Relaxed structures: CsRb5Au2Ge8

Biaxial strain was applied to CsRb5Au2Ge8 in the (001) plane. Positive strain is tensile. Indices refer to the conventional cell of the ordered crystal (Pmm2). The atoms and the rest of the lattice relaxed, so that the only stress is the imposed one.

CsRb5Au2Ge8 (Pmm2), -0.8% biaxial strain in the (001) plane, relaxed in PBEsol (VASP):
{"group": "Pmm2", "cell": {"a": 6.893, "b": 12.212, "c": 6.114}, "sites": [["Au", "1b", 0, 0.5, 0.3036], ["Au", "1c", 0.5, 0, 0.694], ["Cs", "1d", 0.5, 0.5, 0.4327], ["Ge", "2e", 0.3022, 0, 0.0605], ["Ge", "2f", 0.1978, 0.5, 0.9379], ["Ge", "2g", 0, 0.3878, 0.6663], ["Ge", "2h", 0.5, 0.1126, 0.3321], ["Rb", "1a", 0, 0, 0.575], ["Rb", "2g", 0, 0.234, 0.1607], ["Rb", "2h", 0.5, 0.2655, 0.8399]]}

CsRb5Au2Ge8 (Pmm2), -1.6% biaxial strain in the (001) plane, relaxed in PBEsol (VASP):
{"group": "Pmm2", "cell": {"a": 6.837, "b": 12.114, "c": 6.127}, "sites": [["Au", "1b", 0, 0.5, 0.3046], ["Au", "1c", 0.5, 0, 0.693], ["Cs", "1d", 0.5, 0.5, 0.433], ["Ge", "2e", 0.3011, 0, 0.0598], ["Ge", "2f", 0.199, 0.5, 0.9385], ["Ge", "2g", 0, 0.3869, 0.6673], ["Ge", "2h", 0.5, 0.1134, 0.3312], ["Rb", "1a", 0, 0, 0.5744], ["Rb", "2g", 0, 0.2338, 0.1613], ["Rb", "2h", 0.5, 0.2657, 0.8393]]}

CsRb5Au2Ge8 (Pmm2), -2.4% biaxial strain in the (001) plane, relaxed in PBEsol (VASP):
{"group": "Pmm2", "cell": {"a": 6.782, "b": 12.015, "c": 6.14}, "sites": [["Au", "1b", 0, 0.5, 0.3054], ["Au", "1c", 0.5, 0, 0.6922], ["Cs", "1d", 0.5, 0.5, 0.4332], ["Ge", "2e", 0.2999, 0, 0.0595], ["Ge", "2f", 0.2002, 0.5, 0.9389], ["Ge", "2g", 0, 0.3861, 0.668], ["Ge", "2h", 0.5, 0.1143, 0.3306], ["Rb", "1a", 0, 0, 0.5739], ["Rb", "2g", 0, 0.2337, 0.162], ["Rb", "2h", 0.5, 0.2659, 0.8388]]}

CsRb5Au2Ge8 (Pmm2), -2.4% biaxial strain in the (001) plane, other dimensions held, relaxed in PBEsol (VASP):
{"group": "Pmm2", "cell": {"a": 6.782, "b": 12.015, "c": 6.102}, "sites": [["Au", "1b", 0, 0.5, 0.3043], ["Au", "1c", 0.5, 0, 0.6934], ["Cs", "1d", 0.5, 0.5, 0.433], ["Ge", "2e", 0.2997, 0, 0.0605], ["Ge", "2f", 0.2004, 0.5, 0.9379], ["Ge", "2g", 0, 0.3859, 0.6669], ["Ge", "2h", 0.5, 0.1145, 0.3317], ["Rb", "1a", 0, 0, 0.5738], ["Rb", "2g", 0, 0.2334, 0.1611], ["Rb", "2h", 0.5, 0.2661, 0.8396]]}
